Relaxed structures: Ti3Ru2Sn3

Films of Ti3Ru2Sn3 with (10-10) faces were cut to different thicknesses. Each has the bulk's composition, and bare surfaces. Indices refer to the conventional cell of the ordered crystal (P-62m). The in-plane lattice was held at the bulk's, and all atoms relaxed.

Ti3Ru2Sn3 (P-62m), relaxed in PBEsol:
{"group": "P-62m", "cell": {"a": 7.246, "c": 3.057}, "sites": [["Ru", "2d", "1/3", "2/3", 0.5], ["Sn", "3g", 0, 0.2529, 0.5], ["Ti", "3f", 0, 0.5998, 0]]}

The (10-10) surface of Ti3Ru2Sn3 (P-62m), 6.3 Å film, relaxed in r2SCAN:
8
Lattice="3.0843 0 0 0 7.2888 0 0 0 18.0222" pbc="T T F"
Sn 1.542 2.721 6.724
Ti 0 5.434 6.668
Ru 1.542 7.285 7.052
Ti 0 0.453 9.011
Sn 1.542 5.111 9.011
Ru 1.542 7.285 10.97
Sn 1.542 2.721 11.298
Ti 0 5.434 11.355

The (10-10) surface of Ti3Ru2Sn3 (P-62m), 6.3 Å film, relaxed in PBEsol:
8
Lattice="3.0571 0 0 0 7.2456 0 0 0 18.0222" pbc="T T F"
Ti 0 5.386 6.678
Sn 1.529 2.697 6.822
Ru 1.529 7.231 7.062
Ti 0 0.498 9.011
Sn 1.529 5.1 9.011
Ru 1.529 7.231 10.961
Sn 1.529 2.697 11.2
Ti 0 5.386 11.344

The (10-10) surface of Ti3Ru2Sn3 (P-62m), 12.6 Å film, relaxed in r2SCAN:
16
Lattice="3.0843 0 0 0 7.2888 0 0 0 24.2978" pbc="T T F"
Sn 1.542 2.961 6.594
Ti 0 5.693 6.677
Ru 1.542 0.252 7.075
Sn 1.542 5.271 9.006
Ti 0 0.485 9.088
Sn 1.542 2.539 10.481
Ru 1.542 7.044 11.148
Ti 0 4.911 11.617
Ti 0 1.266 12.68
Ru 1.542 3.399 13.15
Sn 1.542 6.184 13.816
Ti 0 4.129 15.21
Sn 1.542 1.626 15.292
Ru 1.542 3.896 17.223
Ti 0 2.048 17.621
Sn 1.542 6.606 17.704

The (10-10) surface of Ti3Ru2Sn3 (P-62m), 12.6 Å film, relaxed in PBEsol:
16
Lattice="3.0571 0 0 0 7.2456 0 0 0 24.2978" pbc="T T F"
Ti 0 5.497 6.732
Sn 1.529 2.809 6.872
Ru 1.529 0.111 7.068
Ti 0 0.582 9.04
Sn 1.529 5.303 9.069
Sn 1.529 2.606 10.515
Ru 1.529 7.12 11.133
Ti 0 4.956 11.617
Ti 0 1.333 12.681
Ru 1.529 3.497 13.165
Sn 1.529 6.229 13.783
Sn 1.529 1.68 15.228
Ti 0 4.204 15.258
Ru 1.529 3.733 17.229
Sn 1.529 6.432 17.426
Ti 0 1.874 17.565

The (10-10) surface of Ti3Ru2Sn3 (P-62m), 18.8 Å film, relaxed in r2SCAN:
24
Lattice="3.0843 0 0 0 7.2888 0 0 0 30.5733" pbc="T T F"
Sn 1.542 2.952 6.63
Ti 0 5.676 6.659
Ru 1.542 0.249 7.025
Ti 0 0.575 9.027
Sn 1.542 5.347 8.995
Sn 1.542 2.616 10.496
Ru 1.542 7.156 11.098
Ti 0 4.983 11.57
Ti 0 1.371 12.723
Ru 1.542 3.529 13.162
Sn 1.542 6.269 13.712
Sn 1.542 1.752 15.287
Ti 0 4.269 15.287
Sn 1.542 6.269 16.861
Ru 1.542 3.529 17.411
Ti 0 1.371 17.85
Ti 0 4.983 19.003
Ru 1.542 7.156 19.475
Sn 1.542 2.616 20.078
Ti 0 0.575 21.546
Sn 1.542 5.347 21.579
Ru 1.542 0.249 23.548
Sn 1.542 2.952 23.944
Ti 0 5.676 23.914

The (10-10) surface of Ti3Ru2Sn3 (P-62m), 18.8 Å film, relaxed in PBEsol:
24
Lattice="3.0571 0 0 0 7.2456 0 0 0 30.5733" pbc="T T F"
Ti 0 5.498 6.731
Sn 1.529 2.818 6.9
Ru 1.529 0.118 7.053
Ti 0 0.629 9.016
Sn 1.529 5.343 9.068
Sn 1.529 2.636 10.535
Ru 1.529 7.173 11.112
Ti 0 4.985 11.586
Ti 0 1.399 12.743
Ru 1.529 3.556 13.186
Sn 1.529 6.28 13.712
Sn 1.529 1.78 15.287
Ti 0 4.299 15.287
Sn 1.529 6.28 16.862
Ru 1.529 3.556 17.387
Ti 0 1.399 17.83
Ti 0 4.985 18.987
Ru 1.529 7.173 19.462
Sn 1.529 2.636 20.039
Sn 1.529 5.343 21.505
Ti 0 0.629 21.558
Ru 1.529 0.118 23.52
Sn 1.529 2.818 23.673
Ti 0 5.498 23.843
